Relaxed structures from a DFT study of Ta on La's site in La2O3 (P-3m1)

They can include metastable forms and reference structures, such as a clean host or a free molecule. Learned potentials proposed many of the starting structures, and made any amorphous part.

A periodic cell (La23O36Ta, charge +2), relaxed in r2SCAN:
60
Lattice="7.8705 0 -6.1266 -3.9353 6.8161 -6.1266 3.9353 6.8161 6.1266" pbc="T T T"
O 5.918 5.685 -8.385
O 1.865 5.784 -8.3
La 3.842 4.638 -7.689
La 5.852 7.855 -7.552
La 1.91 8.042 -7.549
O 3.935 9.087 -7.208
O 2.064 3.457 -6.198
O 4.093 6.476 -6.071
O 7.831 6.521 -6.109
O -0.237 6.997 -6.11
O 6.122 10.525 -6.066
O 7.849 0.581 -6.038
O 6.418 3.138 -6.039
Ta 7.869 2.272 -4.872
La 2.07 5.606 -4.656
La 3.935 9.087 -4.66
La 4.032 2.226 -4.646
La 6.009 5.633 -4.612
La -1.974 5.784 -4.642
La -0.093 9.017 -4.611
La 7.895 9.213 -4.649
La 5.889 12.609 -4.611
O -0.015 4.594 -4.135
O 4.061 4.481 -3.98
O 1.978 7.923 -4.029
O 5.927 7.976 -4.031
O 3.9 11.366 -4.03
O 7.861 11.499 -3.977
O 6.343 1.437 -3.834
O 7.915 4.01 -3.834
O -2.451 8.183 -3.835
O 0.001 2.273 -2.451
O 3.932 2.254 -2.259
O 9.824 5.692 -2.256
O 2.012 5.594 -2.217
O 6.051 5.716 -2.175
O -0.041 8.943 -2.174
O 7.924 9.17 -2.214
O 1.869 12.5 -2.214
O 3.937 9.088 -2.13
La 1.925 1.162 -1.637
La -0.007 4.496 -1.636
La 4.068 4.582 -1.569
La 1.996 7.868 -1.556
La 5.964 8.017 -1.555
La 9.884 7.977 -1.633
La -0.035 11.228 -1.566
La 3.848 11.378 -1.557
La 7.98 4.547 -1.42
O 3.931 6.708 -0.075
O 1.879 10.287 -0.07
O 8.143 6.926 0.018
O 1.472 3.097 0.087
O 5.528 3.444 0.055
La 3.935 9.089 1.355
La 1.879 5.622 1.485
La 5.784 5.635 1.477
O 1.939 7.91 1.994
O 5.954 7.946 1.991
O 3.818 4.466 2.148

A periodic cell (La23O36Ta), relaxed in r2SCAN:
60
Lattice="7.8705 0 -6.1266 -3.9353 6.8161 -6.1266 3.9353 6.8161 6.1266" pbc="T T T"
O 3.958 9.107 -8.556
O 5.906 5.748 -8.394
O 1.961 5.726 -8.263
La 1.954 8 -7.709
La 3.951 4.567 -7.647
La 5.917 7.976 -7.636
O 5.686 3.671 -6.272
O 5.847 10.148 -6.259
O 4.038 6.921 -6.155
O 2.097 10.178 -6.167
O 1.947 3.434 -6.086
O -0.01 6.812 -6.083
O 7.821 6.824 -6.103
La -2.007 5.629 -4.687
La 3.926 2.336 -4.582
La 1.926 5.658 -4.593
La 5.875 5.702 -4.649
La 0.087 9.065 -4.628
La 3.968 9.07 -4.62
La 7.905 9.074 -4.595
La 5.95 12.577 -4.608
Ta 8.548 2.679 -4.289
O -2.055 7.981 -4.082
O 7.852 4.487 -4.024
O 7.854 11.33 -3.955
O 4.011 11.355 -3.979
O 5.684 1.096 -3.916
O -0.019 4.539 -3.938
O 3.921 4.603 -3.893
O 2.007 7.909 -3.942
O 5.93 7.959 -3.929
O 5.938 5.672 -2.176
O 9.829 5.748 -2.221
O 0.058 9.007 -2.233
O 3.952 9.08 -2.155
O 7.9 9.064 -2.156
O 2.018 12.472 -2.215
O 0.01 2.277 -2.15
O 1.943 5.62 -2.076
O 3.851 2.341 -2.031
La -0.017 11.339 -1.566
La 1.91 1.06 -1.463
La -0.11 4.546 -1.47
La 3.999 4.613 -1.492
La 7.924 4.562 -1.478
La 1.998 7.928 -1.491
La 5.942 7.956 -1.504
La 3.97 11.346 -1.528
La 9.879 7.981 -1.403
O 0.031 13.299 -0.175
O 7.876 6.77 -0.057
O 3.942 6.82 -0.013
O 1.968 10.208 0.024
O 1.733 3.306 0.309
La 2.028 5.739 1.529
La 5.992 5.7 1.502
La 3.952 9.102 1.522
O 4.017 4.555 2.058
O 1.996 7.975 2.198
O 5.919 7.957 2.191

A periodic cell (La23O36Ta, charge -2), relaxed in r2SCAN:
60
Lattice="7.8705 0 -6.1266 -3.9353 6.8161 -6.1266 3.9353 6.8161 6.1266" pbc="T T T"
O 6.051 5.766 -8.383
O 1.868 5.688 -8.302
La 5.702 7.951 -7.756
La 3.972 4.588 -7.692
La 2.006 7.928 -7.692
O 3.847 9.126 -7.003
O 5.654 3.632 -6.299
O 1.993 3.386 -6.118
O 4.016 6.486 -6.096
O 0.043 6.884 -6.128
O 7.82 13.433 -6.066
O 7.936 6.536 -5.958
O 6.118 10.447 -6.012
La 3.868 2.333 -4.663
La 5.886 5.573 -4.705
La 1.962 5.697 -4.663
La 0.064 9.21 -4.669
La -2.029 5.73 -4.623
La 7.893 9.034 -4.632
La 3.996 9.13 -4.638
La 6.034 12.514 -4.58
Ta 7.884 1.991 -4.35
O -2.072 8.204 -4.306
O 6.024 1.429 -4.186
O -0.015 4.52 -4.043
O 5.898 7.922 -4.033
O 2.016 8.019 -4.027
O 7.902 3.909 -3.946
O 3.894 4.533 -3.933
O 7.96 11.243 -3.943
O 3.922 11.37 -3.949
O 6.026 5.668 -2.288
O 1.912 5.755 -2.259
O 3.982 2.231 -2.222
O 0.001 2.269 -2.189
O 9.735 5.686 -2.172
O -0.076 8.998 -2.187
O 7.883 9.005 -2.199
O 3.95 9.076 -2.111
O 1.977 12.562 -2.072
La 5.937 7.921 -1.558
La 1.957 7.968 -1.56
La 0.024 4.525 -1.507
La 3.941 4.593 -1.53
La 3.907 11.368 -1.499
La 1.988 1.214 -1.426
La 7.867 4.572 -1.397
La 9.872 7.984 -1.44
La -0.03 11.341 -1.446
O 2.251 3.644 -0.151
O 1.915 10.154 -0.064
O 3.957 6.782 -0.019
O 7.833 6.821 -0.003
O 5.61 3.719 0.11
La 1.937 5.596 1.531
La 3.922 9.074 1.493
La 5.872 5.713 1.575
O 2.002 7.903 2.166
O 5.884 8.002 2.206
O 3.915 4.591 2.309

A periodic cell (La23O36Ta, charge -2, atomic moments summing to 1.1 μB), relaxed in r2SCAN:
60
Lattice="7.8705 0 -6.1266 -3.9353 6.8161 -6.1266 3.9353 6.8161 6.1266" pbc="T T T"
O 1.916 5.759 -8.358
O 5.979 5.781 -8.375
La 2.042 8.001 -7.65
La 5.811 7.996 -7.656
La 3.951 4.565 -7.647
O 3.926 9.088 -6.872
O 5.666 3.625 -6.275
O 2.004 3.421 -6.114
O -0.059 6.803 -6.078
O 3.952 6.456 -6.038
O 6.208 10.407 -6.026
La 5.851 5.618 -4.671
La -0.022 9.174 -4.666
La 5.987 12.474 -4.666
La 3.929 2.288 -4.641
La -1.98 5.672 -4.645
La 1.963 5.668 -4.624
La 3.944 9.09 -4.583
La 7.887 9.086 -4.62
O 6.172 1.311 -4.245
Ta 7.869 2.264 -4.163
O 7.881 4.209 -4.196
O -2.252 8.106 -4.25
O -0.023 4.507 -3.964
O 5.893 7.938 -3.995
O 1.968 7.977 -4.003
O 3.954 11.354 -3.993
O 3.9 4.502 -3.909
O 7.929 11.345 -3.905
O 3.975 2.166 -2.232
O 1.916 5.72 -2.201
O 6 5.684 -2.235
O 9.718 5.693 -2.232
O -0.047 8.994 -2.232
O 7.875 9.026 -2.188
O 2.025 12.528 -2.183
O 0.004 2.268 -2.14
O 3.939 9.089 -2.065
La 1.966 1.154 -1.455
La -0.016 4.53 -1.461
La 3.948 4.531 -1.521
La 7.871 4.45 -1.526
La 1.933 7.944 -1.54
La 5.937 7.923 -1.534
La 9.863 7.938 -1.453
La -0.025 11.354 -1.516
La 3.949 11.397 -1.534
O 2.262 3.562 -0.131
O -0.047 13.308 -0.137
O 3.944 6.786 0.008
O 1.933 10.227 0.005
O 5.581 3.591 0.097
O 0.051 6.742 0.064
O 7.89 6.883 0.051
La 1.979 5.665 1.486
La 5.895 5.689 1.509
La 3.937 9.083 1.498
O 3.921 4.594 2.232
O 2.011 7.947 2.175
O 5.889 7.987 2.176

A periodic cell (La23O36Ta, charge -4), relaxed in r2SCAN:
60
Lattice="7.8705 0 -6.1266 -3.9353 6.8161 -6.1266 3.9353 6.8161 6.1266" pbc="T T T"
O 1.889 5.717 -8.384
O 6.022 5.759 -8.324
La 3.945 4.593 -7.673
La 2.092 8.005 -7.737
La 5.79 8.037 -7.744
O 3.931 9.09 -6.894
O 5.58 3.589 -6.273
O 3.91 6.452 -6.053
O -0.122 6.687 -6.079
O 6.247 10.377 -6.051
La 5.826 5.581 -4.683
La 1.924 5.676 -4.663
La 7.898 9.055 -4.655
La -0.044 9.207 -4.69
La 6.035 12.476 -4.675
La 3.963 2.284 -4.612
La -1.996 5.707 -4.612
La 3.943 9.083 -4.624
O 6.163 1.274 -4.443
O 7.866 4.245 -4.382
O -2.224 8.124 -4.393
Ta 7.86 2.27 -4.182
O 1.953 7.978 -4.061
O 3.973 11.354 -4.056
O 5.897 7.926 -4.048
O -0.024 4.49 -3.924
O 3.846 4.516 -3.933
O 7.941 11.298 -3.921
O 5.976 5.728 -2.273
O -0.004 8.994 -2.275
O 3.937 2.141 -2.194
O 1.921 5.723 -2.234
O 9.717 5.739 -2.192
O 7.863 9.032 -2.219
O 2.027 12.512 -2.23
O 0 2.27 -2.077
O 3.938 9.084 -2.136
La 7.844 4.41 -1.617
La 3.97 4.52 -1.553
La 1.944 7.941 -1.555
La -0.04 11.338 -1.55
La 3.933 11.379 -1.552
La 5.932 7.94 -1.546
La 1.952 1.107 -1.425
La 0.029 4.54 -1.423
La 9.827 7.975 -1.41
O 2.276 3.623 -0.151
O 0.037 13.249 -0.144
O 3.964 6.832 -0.021
O 7.8 6.976 0.034
O 1.965 10.175 -0.032
O 5.866 10.242 -0.025
O 5.596 3.623 0.067
O 0.177 6.784 0.053
La 1.968 5.654 1.513
La 5.923 5.711 1.468
La 3.934 9.086 1.522
O 3.952 4.627 2.198
O 2.025 7.96 2.214
O 5.87 7.995 2.202

A periodic cell (La23O36Ta, charge -3, atomic moments summing to 0.5 μB), relaxed in r2SCAN:
60
Lattice="7.8705 0 -6.1266 -3.9353 6.8161 -6.1266 3.9353 6.8161 6.1266" pbc="T T T"
O 6.012 5.793 -8.366
O 1.879 5.757 -8.346
La 5.793 8.002 -7.707
La 2.085 8.053 -7.675
La 3.961 4.611 -7.643
O 3.95 9.156 -6.912
O 5.711 3.713 -6.276
O 1.96 3.447 -6.153
O 3.995 6.517 -6.054
O -0.183 6.821 -6.028
O 6.28 10.375 -6.011
O 6.116 1.254 -4.739
La 3.937 2.308 -4.654
La 5.875 5.598 -4.675
La 1.93 5.683 -4.667
La -0.039 9.162 -4.711
La -2.003 5.74 -4.628
La 3.978 9.062 -4.618
La 7.91 9.079 -4.608
La 6.032 12.448 -4.649
Ta 7.748 2.232 -4.205
O 7.961 4.193 -4.181
O -2.273 8.218 -4.175
O 1.969 7.986 -4.062
O -0.025 4.501 -3.974
O 3.843 4.519 -3.97
O 5.93 7.949 -3.987
O 3.976 11.33 -4.03
O 7.943 11.307 -3.875
O 3.956 2.126 -2.283
O 1.911 5.731 -2.253
O 5.952 5.724 -2.271
O -0.042 8.987 -2.272
O 9.756 5.7 -2.185
O 2.035 12.501 -2.248
O -0.017 2.251 -2.133
O 7.905 9.037 -2.124
O 3.931 9.079 -2.11
La 3.943 4.511 -1.58
La 7.821 4.508 -1.557
La 1.935 7.941 -1.567
La 3.938 11.372 -1.562
La 1.966 1.131 -1.488
La 0.006 4.523 -1.466
La 5.942 7.934 -1.525
La 0.002 11.329 -1.527
La 9.859 7.94 -1.385
O 2.262 3.538 -0.232
O 0.123 13.253 -0.119
O 5.572 3.606 0.036
O 3.901 6.796 -0.001
O 7.743 6.783 -0.048
O 1.938 10.179 -0.037
O 0.09 6.721 0.069
La 1.984 5.675 1.49
La 5.9 5.679 1.468
La 3.916 9.082 1.497
O 5.873 7.985 2.132
O 3.907 4.573 2.203
O 2.01 7.935 2.195

A periodic cell (La23O36Ta, charge -1, atomic moments summing to 0.7 μB), relaxed in r2SCAN:
60
Lattice="7.8705 0 -6.1266 -3.9353 6.8161 -6.1266 3.9353 6.8161 6.1266" pbc="T T T"
O 3.935 9.08 -8.602
O 5.903 5.741 -8.384
O 1.977 5.712 -8.28
La 3.94 4.548 -7.659
La 1.962 7.986 -7.743
La 5.911 7.984 -7.668
O 5.601 3.677 -6.203
O 4.028 6.935 -6.16
O 5.814 10.132 -6.234
O 2.115 10.165 -6.173
O 1.947 3.457 -6.084
O 0.047 6.789 -6.077
O 7.794 6.865 -6.112
La -2.009 5.612 -4.67
La 3.932 2.373 -4.581
La 1.891 5.682 -4.586
La 5.846 5.698 -4.649
La 7.899 9.025 -4.583
La 0.087 9.12 -4.63
La 3.962 9.082 -4.613
La 5.95 12.543 -4.62
Ta 8.596 2.701 -4.345
O -2.03 7.974 -4.171
O 7.855 4.498 -4.104
O 5.657 1.063 -3.967
O 7.863 11.292 -3.955
O -0.027 4.527 -3.919
O 3.882 4.621 -3.875
O 2.011 7.928 -3.925
O 5.914 7.952 -3.905
O 3.996 11.35 -3.941
O -0.018 2.27 -2.161
O 5.927 5.642 -2.194
O 9.827 5.745 -2.206
O 0.059 9.017 -2.22
O 2.025 12.524 -2.151
O 1.91 5.657 -2.069
O 7.902 9.036 -2.133
O 3.954 9.085 -2.124
O 3.879 2.328 -2.045
La -0.011 11.342 -1.575
La 7.912 4.535 -1.52
La 3.943 4.595 -1.474
La 1.986 7.942 -1.488
La 5.934 7.922 -1.501
La 3.971 11.368 -1.509
La 1.904 1.138 -1.411
La -0.08 4.52 -1.424
La 9.88 7.954 -1.387
O 7.843 6.72 -0.074
O -0.039 13.253 -0.128
O 3.978 6.808 -0.011
O 1.967 10.208 0.027
O 1.923 3.412 0.132
La 2.072 5.687 1.535
La 6.025 5.745 1.539
La 3.948 9.101 1.533
O 4.094 4.591 2.101
O 1.998 7.957 2.189
O 5.917 7.994 2.202

A periodic cell (La23O36Ta, charge +1, atomic moments summing to 0.7 μB), relaxed in r2SCAN:
60
Lattice="7.8705 0 -6.1266 -3.9353 6.8161 -6.1266 3.9353 6.8161 6.1266" pbc="T T T"
O 5.914 5.726 -8.372
O 1.931 5.846 -8.343
O 3.98 9.121 -8.34
La 3.927 4.575 -7.647
La 5.895 7.928 -7.586
La 2.031 8.042 -7.6
O 5.681 3.669 -6.238
O 2.071 10.185 -6.166
O 5.915 10.233 -6.201
O 2.042 3.493 -6.129
O 3.973 6.895 -6.141
O 7.809 6.746 -6.05
O -0.089 6.842 -6.048
La -1.998 5.623 -4.667
La 4.051 2.345 -4.603
La 1.945 5.63 -4.551
La 5.895 5.703 -4.616
La -0.013 8.992 -4.591
La 3.95 9.104 -4.574
La 7.886 9.095 -4.599
La 5.994 12.62 -4.635
Ta 8.171 2.46 -4.321
O 6.363 1.46 -4.135
O 7.786 4.355 -3.967
O -0.009 4.518 -3.962
O -2.216 7.967 -3.998
O 4.008 11.394 -4
O 3.95 4.589 -3.865
O 1.98 7.914 -3.93
O 5.9 7.976 -3.926
O 7.836 11.354 -3.947
O 9.808 5.686 -2.279
O 1.991 12.483 -2.263
O 0.015 2.243 -2.221
O -0.011 8.976 -2.231
O 7.912 9.074 -2.181
O 3.953 2.293 -2.111
O 5.976 5.71 -2.114
O 3.943 9.123 -2.127
O 1.956 5.596 -2.028
La -0.01 11.325 -1.574
La 3.965 11.411 -1.56
La 1.926 1.083 -1.52
La -0.114 4.495 -1.478
La 4.045 4.611 -1.488
La 1.991 7.928 -1.49
La 9.885 7.944 -1.482
La 5.946 8.008 -1.499
La 7.947 4.548 -1.433
O 0.02 13.319 -0.193
O 3.964 6.826 -0.03
O 1.917 10.228 -0.01
O 8.042 6.882 0.055
O 1.489 3.134 0.339
La 1.945 5.69 1.496
La 5.949 5.702 1.489
La 3.965 9.078 1.49
O 3.938 4.492 1.998
O 1.993 7.933 2.123
O 5.981 7.981 2.115

A periodic cell (La23O36Ta), relaxed in r2SCAN:
60
Lattice="7.8705 0 -6.1266 -3.9353 6.8161 -6.1266 3.9353 6.8161 6.1266" pbc="T T T"
O 5.888 5.7 -8.38
O 1.91 5.825 -8.358
O 3.85 9.021 -8.322
La 3.895 4.554 -7.675
La 5.854 7.962 -7.653
La 1.949 7.996 -7.543
O 5.601 3.653 -6.254
O 5.887 10.165 -6.271
O 1.991 3.488 -6.16
O 2.06 10.193 -6.172
O -0.112 6.792 -6.083
O 3.923 6.847 -6.116
O 7.793 6.715 -6.048
La -2.014 5.568 -4.692
La 4.07 2.324 -4.591
La 5.842 5.707 -4.648
La -0.092 9.013 -4.565
La 3.92 9.097 -4.603
La 7.875 9.056 -4.634
La 5.994 12.658 -4.646
La 1.932 5.62 -4.547
Ta 8.234 2.478 -4.273
O 6.32 1.434 -4.15
O -2.253 7.862 -4.056
O 7.686 4.348 -4.011
O 1.951 7.899 -3.95
O 7.808 11.322 -3.987
O 4.014 11.387 -4.024
O -0.02 4.501 -3.945
O 3.922 4.576 -3.851
O 5.875 7.973 -3.95
O 9.765 5.73 -2.268
O 1.973 12.453 -2.27
O -0.006 2.242 -2.199
O 0.023 8.935 -2.213
O 3.925 9.108 -2.169
O 7.893 9.057 -2.226
O 3.91 2.288 -2.075
O 5.973 5.699 -2.131
O 1.942 5.576 -2.01
La -0.073 11.302 -1.622
La 3.95 11.386 -1.573
La 1.897 1.048 -1.513
La -0.143 4.502 -1.473
La 7.947 4.459 -1.507
La 4.052 4.606 -1.478
La 2 7.904 -1.49
La 9.854 7.95 -1.484
La 5.928 7.988 -1.516
O -0.029 13.261 -0.231
O 4.017 6.853 -0.08
O 1.936 10.194 -0.005
O 8.014 6.934 0.085
O 1.514 3.138 0.376
La 1.895 5.616 1.518
La 5.971 5.703 1.47
La 3.955 9.056 1.499
O 3.962 4.523 1.965
O 1.986 7.91 2.099
O 5.965 7.974 2.147

A periodic cell (La23O36Ta), relaxed in r2SCAN:
60
Lattice="7.8705 0 -6.1266 -3.9353 6.8161 -6.1266 3.9353 6.8161 6.1266" pbc="T T T"
O 5.907 5.736 -8.376
O 1.908 5.796 -8.433
La 3.9 4.528 -7.667
La 5.902 7.949 -7.677
La 1.923 7.936 -7.55
O 3.906 9.032 -7.13
O 5.627 3.565 -6.3
O 2.019 3.445 -6.154
O -0.028 6.835 -6.146
O 7.795 6.787 -6.136
O 6.141 10.46 -6.131
O 3.862 6.455 -6.031
La -1.995 5.623 -4.698
La 5.814 5.665 -4.683
La 3.903 9.084 -4.688
La 7.867 9.102 -4.675
La 6.018 12.529 -4.715
La 4.052 2.287 -4.625
La 1.988 5.601 -4.586
La -0.012 9.089 -4.626
Ta 8.228 2.491 -4.453
O 7.753 4.358 -4.079
O -2.239 7.942 -4.06
O 3.964 11.343 -4.097
O -0.035 4.522 -3.971
O 1.974 7.91 -3.976
O 5.848 7.956 -4.033
O 7.906 11.341 -3.952
O 6.565 1.593 -3.909
O 3.95 4.505 -3.841
O 9.741 5.715 -2.312
O 7.854 9.015 -2.263
O 2.027 12.496 -2.29
O 3.944 2.217 -2.186
O 0.031 2.268 -2.236
O -0.012 8.998 -2.248
O 3.938 9.092 -2.153
O 1.934 5.609 -2.061
O 5.978 5.676 -2.13
La 1.929 1.075 -1.552
La 7.958 4.468 -1.575
La 5.909 7.984 -1.566
La -0.012 11.36 -1.583
La 3.954 11.371 -1.609
La -0.108 4.521 -1.511
La 4.003 4.556 -1.49
La 1.972 7.931 -1.528
La 9.867 7.98 -1.529
O 0.007 13.327 -0.213
O 1.956 10.252 -0.056
O 3.945 6.799 -0.05
O 5.571 3.437 0.088
O 8.161 6.982 0.11
O 1.698 3.239 0.353
La 5.896 5.67 1.447
La 3.974 9.094 1.449
La 1.946 5.71 1.458
O 3.897 4.586 2.107
O 1.999 7.965 2.08
O 5.955 7.966 2.089

A periodic cell (La23O36Ta, charge -1, atomic moments summing to 0.6 μB), relaxed in r2SCAN:
60
Lattice="7.8705 0 -6.1266 -3.9353 6.8161 -6.1266 3.9353 6.8161 6.1266" pbc="T T T"
O 3.929 6.957 -12.022
O 1.901 5.688 -8.352
O 6.047 5.739 -8.421
La 5.749 7.924 -7.772
La 3.985 4.556 -7.722
La 2.001 7.929 -7.708
O 3.887 9.122 -7.091
O 5.675 3.566 -6.343
O 0.078 6.879 -6.155
O 4.049 6.474 -6.131
O 7.945 6.463 -5.973
O 6.124 10.438 -6.029
La 3.891 2.311 -4.694
La 5.907 5.545 -4.726
La -1.96 5.694 -4.655
La 1.997 5.674 -4.683
La 7.903 9.027 -4.672
La 4.005 9.102 -4.68
La 0.08 9.175 -4.683
La 6.001 12.494 -4.606
Ta 7.894 1.853 -4.452
O -2.031 8.158 -4.194
O 6.025 1.377 -4.13
O 0.013 4.504 -4.073
O 5.911 7.901 -4.075
O 3.921 4.511 -3.961
O 2.037 7.994 -4.037
O 7.971 11.275 -4.007
O 3.929 11.357 -3.973
O 7.948 3.759 -3.925
O 4.001 2.225 -2.25
O 6.056 5.648 -2.317
O 1.94 5.724 -2.276
O 7.885 9.01 -2.264
O 0.016 2.252 -2.229
O 9.795 5.673 -2.157
O -0.04 8.997 -2.154
O 3.969 9.063 -2.145
O 1.959 12.548 -2.048
La 3.966 4.572 -1.551
La 2.002 7.932 -1.574
La 5.952 7.908 -1.6
La 2.017 1.223 -1.477
La 0.045 4.503 -1.534
La 9.865 7.998 -1.508
La -0.002 11.287 -1.468
La 3.932 11.351 -1.524
La 7.887 4.57 -1.403
O 2.274 3.587 -0.169
O 1.954 10.154 -0.071
O 3.966 6.749 -0.035
O 7.857 6.814 -0.027
O 5.952 10.19 -0.04
O 5.637 3.679 0.09
La 1.952 5.55 1.524
La 3.94 9.047 1.458
La 5.873 5.69 1.554
O 2.006 7.874 2.125
O 5.907 7.977 2.175
O 3.936 4.548 2.307

A periodic cell (La23O36Ta, charge -1, atomic moments summing to 0.6 μB), relaxed in r2SCAN:
60
Lattice="7.8705 0 -6.1266 -3.9353 6.8161 -6.1266 3.9353 6.8161 6.1266" pbc="T T T"
O 6.01 5.777 -8.401
O 1.899 5.721 -8.328
La 3.964 4.566 -7.672
La 1.978 7.946 -7.668
La 5.744 7.953 -7.739
O 3.87 9.145 -7.056
O 5.661 3.628 -6.295
O 2.006 3.396 -6.131
O 4.032 6.505 -6.092
O 0.063 6.891 -6.142
O 7.906 6.529 -5.964
O 6.125 10.448 -6.003
O 7.825 13.502 -6.025
La 3.874 2.332 -4.669
La 5.887 5.577 -4.697
La 1.971 5.697 -4.651
La 0.05 9.208 -4.662
La -1.996 5.695 -4.642
La 3.981 9.113 -4.649
La 7.891 9.054 -4.632
La 6.003 12.496 -4.597
Ta 7.874 1.951 -4.396
O -2.092 8.163 -4.254
O 6.034 1.379 -4.167
O -0.011 4.523 -4.034
O 5.895 7.932 -4.03
O 2.006 8.019 -4.014
O 3.924 11.363 -3.964
O 7.915 3.821 -3.912
O 3.895 4.53 -3.936
O 7.952 11.285 -3.936
O 6.025 5.67 -2.283
O 3.986 2.232 -2.232
O 0.001 2.272 -2.205
O 9.741 5.685 -2.175
O 1.907 5.755 -2.246
O -0.076 9.014 -2.166
O 7.877 9.011 -2.208
O 3.946 9.085 -2.117
O 1.981 12.56 -2.078
La 5.925 7.924 -1.556
La 0.01 4.53 -1.494
La 3.939 4.593 -1.526
La 1.968 7.97 -1.55
La 9.865 7.984 -1.464
La 3.927 11.372 -1.518
La 1.989 1.217 -1.447
La 7.857 4.602 -1.374
La -0.024 11.355 -1.446
O 2.257 3.63 -0.14
O 3.944 6.773 -0.007
O 7.843 6.809 -0.005
O 1.922 10.196 -0.043
O 5.603 3.69 0.113
La 1.929 5.598 1.52
La 3.927 9.069 1.476
La 5.863 5.706 1.566
O 1.996 7.905 2.158
O 5.892 7.999 2.196
O 3.909 4.589 2.31

A periodic cell (La47O72Ta, charge +2), relaxed in r2SCAN:
120
Lattice="-11.8058 -6.8161 0 0 -13.6322 0 -7.8705 0 12.2532" pbc="T T T"
O -11.803 -19.88 0.123
O -10.334 -17.318 0.122
O -11.802 -13.847 0.145
O -3.751 -13.526 0.147
O -1.479 -10.509 0.124
O -8.056 -6.711 0.15
Ta -11.806 -18.175 1.296
La -9.917 -14.82 1.528
La -5.89 -14.767 1.489
La -11.806 -11.368 1.488
La -7.871 -11.359 1.526
La -3.849 -11.404 1.529
La -1.895 -7.995 1.513
La -9.844 -7.859 1.529
La -5.912 -7.943 1.486
La -7.946 -4.578 1.51
La -3.933 -4.543 1.48
La -1.961 -1.049 1.513
O -7.914 -15.921 2.027
O -3.895 -9.117 2.022
O -11.801 -9.039 2.029
O -9.835 -12.545 2.147
O -5.864 -12.471 2.144
O -7.913 -9.065 2.147
O -5.946 -5.657 2.115
O -1.962 -5.726 2.116
O -3.893 -2.244 2.119
O -11.807 -16.43 2.289
O -1.511 -12.232 2.288
O -10.294 -5.415 2.287
O -13.716 -14.792 3.861
O -9.903 -14.795 3.893
O -5.905 -14.772 3.89
O -11.808 -11.353 3.887
O -3.882 -11.404 3.889
O -5.896 -7.952 3.887
O -13.782 -7.889 3.865
O -9.829 -7.882 3.892
O -7.92 -4.581 3.858
O -3.934 -4.542 3.902
O -7.872 -11.36 3.996
La -7.877 -15.92 4.59
La -13.776 -12.506 4.579
La -9.874 -12.516 4.592
La -5.872 -12.512 4.592
La -11.814 -9.073 4.591
La -3.917 -9.089 4.588
La -7.87 -9.047 4.592
La -5.908 -5.67 4.575
La -3.925 -2.271 4.577
La -13.773 -19.326 4.717
La -11.825 -15.897 4.718
La -9.823 -5.668 4.716
O -11.805 -18.175 5.03
O -7.87 -13.734 6.106
O -15.704 -13.635 6.077
O -11.853 -13.633 6.053
O -13.79 -10.194 6.076
O -9.928 -10.175 6.106
O -5.816 -10.175 6.101
O -7.85 -6.772 6.054
O -5.921 -3.441 6.075
O -3.905 -0.029 6.064
O -14.038 -16.843 6.185
O -11.849 -7.143 6.193
O -9.528 -3.282 6.19
La -7.87 -11.361 7.538
La -15.752 -18.078 7.645
La -9.744 -14.81 7.647
La -13.755 -14.741 7.638
La -15.74 -11.36 7.622
La -11.81 -11.347 7.64
La -9.922 -8.011 7.645
La -5.891 -7.957 7.639
La -13.804 -7.95 7.644
La -7.855 -4.573 7.641
La -11.802 -4.547 7.594
La -5.914 -1.143 7.639
O -11.757 -15.92 8.25
O -9.852 -12.507 8.212
O -5.888 -12.501 8.214
O -7.874 -9.072 8.209
O -13.763 -12.452 8.318
O -15.787 -9.101 8.314
O -9.873 -5.714 8.255
O -5.867 -5.714 8.316
O -13.782 -5.629 8.254
O -15.716 -15.816 8.394
O -11.893 -9.112 8.396
O -7.805 -2.337 8.396
O -7.872 -11.359 9.874
O -15.783 -18.101 10.145
O -9.751 -14.771 10.143
O -13.672 -14.719 10.136
O -15.743 -11.36 10.082
O -9.884 -8.027 10.144
O -13.87 -7.885 10.138
O -7.879 -4.657 10.138
O -11.805 -4.541 10.086
O -17.7 -14.83 10.156
O -11.756 -11.322 10.163
O -17.766 -7.925 10.161
La -17.756 -19.275 10.679
La -11.729 -15.928 10.738
La -9.786 -12.475 10.679
La -7.877 -9.143 10.675
La -9.9 -5.734 10.737
La -13.788 -5.599 10.74
La -15.621 -15.813 10.756
La -17.655 -12.544 10.758
La -13.761 -12.422 10.757
La -15.809 -9.112 10.758
La -11.95 -9.028 10.754
La -7.849 -2.423 10.757
O -13.741 -17.022 12.216
O -15.719 -13.607 12.217
O -17.699 -10.253 12.223
O -13.813 -10.213 12.219
O -11.837 -6.796 12.212
O -9.838 -3.44 12.216
